Relaxed structures: TiTe2

In TiTe2, every Ti atom was replaced by Si or Zr. Each began in the structure of TiTe2, and the atoms and the lattice relaxed within its symmetry.

TiTe2 (Fd-3m), relaxed in SCAN (VASP):
{"group": "Fd-3m", "origin": 2, "cell": {"a": 11.047}, "sites": [["Te", "32e", 0.0011, 0.0011, 0.7489], ["Ti", "16c", 0, 0, 0]]}

TiTe2 (Fd-3m), relaxed in mBEEF (VASP):
{"group": "Fd-3m", "origin": 2, "cell": {"a": 11.155}, "sites": [["Te", "32e", 0.0013, 0.0013, 0.2487], ["Ti", "16c", 0, 0, 0]]}

TiTe2 (Fd-3m), relaxed in BLYP (SIESTA):
{"group": "Fd-3m", "origin": 2, "cell": {"a": 11.492}, "sites": [["Te", "32e", 0.0019, 0.0019, 0.2481], ["Ti", "16c", 0, 0, 0]]}

SiTe2 (Fd-3m), relaxed in r2SCAN (our DFT code):
{"group": "Fd-3m", "origin": 2, "cell": {"a": 10.973}, "sites": [["Si", "16c", 0, 0, 0], ["Te", "32e", 0.0009, 0.0009, 0.2491]]}

SiTe2 (Fd-3m), relaxed in PBEsol (our DFT code):
{"group": "Fd-3m", "origin": 2, "cell": {"a": 10.72}, "sites": [["Si", "16c", 0, 0, 0], ["Te", "32e", 0.0039, 0.0039, 0.7461]]}

SiTe2 (Fd-3m), relaxed in SCAN (VASP):
{"group": "Fd-3m", "origin": 2, "cell": {"a": 10.915}, "sites": [["Si", "16c", 0, 0, 0], ["Te", "32e", 0.0009, 0.0009, 0.2491]]}

SiTe2 (Fd-3m), relaxed in mBEEF (VASP):
{"group": "Fd-3m", "origin": 2, "cell": {"a": 10.938}, "sites": [["Si", "16c", 0, 0, 0], ["Te", "32e", 0.0031, 0.0031, 0.2469]]}

SiTe2 (Fd-3m), relaxed in HSE06 (our DFT code):
{"group": "Fd-3m", "origin": 2, "cell": {"a": 10.884}, "sites": [["Si", "16c", 0, 0, 0], ["Te", "32e", 0.0009, 0.0009, 0.2491]]}

ZrTe2 (Fd-3m), relaxed in r2SCAN (our DFT code):
{"group": "Fd-3m", "origin": 2, "cell": {"a": 11.594}, "sites": [["Te", "32e", 0.0016, 0.0016, 0.7484], ["Zr", "16c", 0, 0, 0]]}

ZrTe2 (Fd-3m), relaxed in SCAN (VASP):
{"group": "Fd-3m", "origin": 2, "cell": {"a": 11.554}, "sites": [["Te", "32e", 0.0022, 0.0022, 0.7478], ["Zr", "16c", 0, 0, 0]]}

ZrTe2 (Fd-3m), relaxed in mBEEF (VASP):
{"group": "Fd-3m", "origin": 2, "cell": {"a": 11.665}, "sites": [["Te", "32e", 0.0003, 0.0003, 0.2497], ["Zr", "16c", 0, 0, 0]]}

ZrTe2 (Fd-3m), relaxed in HSE06 (our DFT code):
{"group": "Fd-3m", "origin": 2, "cell": {"a": 11.528}, "sites": [["Te", "32e", 0.0021, 0.0021, 0.7479], ["Zr", "16c", 0, 0, 0]]}

ZrTe2 (Fd-3m), relaxed in BLYP (SIESTA):
{"group": "Fd-3m", "origin": 2, "cell": {"a": 11.927}, "sites": [["Te", "32e", 0.0007, 0.0007, 0.2493], ["Zr", "16c", 0, 0, 0]]}

ZrTe2 (Fd-3m), held on the lattice of TiTe2, relaxed in r2SCAN (our DFT code):
{"group": "Fd-3m", "origin": 2, "cell": {"a": 11.101}, "sites": [["Te", "32e", 0.0077, 0.0077, 0.7423], ["Zr", "16c", 0, 0, 0]]}

ZrTe2 (Fd-3m), held on the lattice of TiTe2, relaxed in PBEsol (our DFT code):
{"group": "Fd-3m", "origin": 2, "cell": {"a": 10.799}, "sites": [["Te", "32e", 0.0114, 0.0114, 0.7386], ["Zr", "16c", 0, 0, 0]]}

ZrTe2 (Fd-3m), held on the lattice of TiTe2, relaxed in SCAN (VASP):
{"group": "Fd-3m", "origin": 2, "cell": {"a": 11.047}, "sites": [["Te", "32e", 0.0084, 0.0084, 0.7416], ["Zr", "16c", 0, 0, 0]]}

ZrTe2 (Fd-3m), held on the lattice of TiTe2, relaxed in mBEEF (VASP):
{"group": "Fd-3m", "origin": 2, "cell": {"a": 11.153}, "sites": [["Te", "32e", 0.0065, 0.0065, 0.7435], ["Zr", "16c", 0, 0, 0]]}

ZrTe2 (Fd-3m), held on the lattice of TiTe2, relaxed in HSE06 (our DFT code):
{"group": "Fd-3m", "origin": 2, "cell": {"a": 11.035}, "sites": [["Te", "32e", 0.0083, 0.0083, 0.7417], ["Zr", "16c", 0, 0, 0]]}
